Relaxed structures: FeIr2

One point defect at a time was put into FeIr2: Fe vacancy; O interstitial. The perfect cell has 24 atoms. Its lattice was held, and the atoms relaxed.

A neutral Fe vacancy in FeIr2 (P21/m), 24-atom cell, spin-polarized, relaxed in PBEsol:
23
Lattice="1.8509 -5.6345 3.7753 -1.8509 5.6345 3.7753 -5.5424 -5.631 0" pbc="T T T"
Ir -3.673 -4.723 0.923
Ir -1.844 -2.821 0.946
Fe 0 -0.902 0.917
Ir -3.71 -6.56 2.831
Fe -5.546 -4.694 2.831
Fe -1.865 -4.688 2.831
Ir -3.705 -2.801 2.831
Ir 0.016 -2.823 2.831
Ir -5.537 -0.933 2.831
Ir -1.836 -0.918 2.831
Fe -3.678 0.927 2.831
Ir -1.849 2.848 2.831
Ir -3.691 -8.485 4.694
Fe -1.85 -6.566 4.726
Ir -3.673 -4.723 4.74
Ir -0.008 -4.719 4.705
Ir -5.542 -2.85 4.744
Ir -1.844 -2.821 4.717
Fe -3.701 -0.932 4.712
Fe 0 -0.902 4.746
Ir -1.859 0.915 4.733
Ir -3.688 -2.799 6.607
Ir -1.883 -0.903 6.607

A neutral O interstitial in FeIr2 (P21/m), 24-atom cell, spin-polarized, relaxed in PBEsol:
25
Lattice="1.8509 -5.6345 3.7753 -1.8509 5.6345 3.7753 -5.5424 -5.631 0" pbc="T T T"
Fe 0.002 -0.95 0.946
Ir -3.673 -4.731 1.002
Ir -1.843 -2.84 1.017
Ir -3.494 -6.563 2.907
Fe -1.842 -4.695 2.907
Fe -5.562 -4.466 2.907
Ir 0.001 -2.971 2.907
Ir -3.699 -2.843 2.907
Ir -5.556 -0.928 2.907
Ir -2.036 -0.94 2.907
O 0.021 -0.604 2.907
Fe -3.708 0.916 2.907
Ir -1.866 2.828 2.907
Ir -3.69 -8.487 4.777
Fe -1.847 -6.591 4.798
Ir -3.673 -4.731 4.812
Ir -0.017 -4.74 4.803
Ir -5.541 -2.853 4.812
Ir -1.844 -2.84 4.797
Fe -3.698 -0.956 4.791
Ir -1.868 0.895 4.786
Fe 0.002 -0.95 4.867
Fe -5.539 -4.706 6.682
Ir -3.685 -2.838 6.682
Ir -1.853 -0.921 6.682
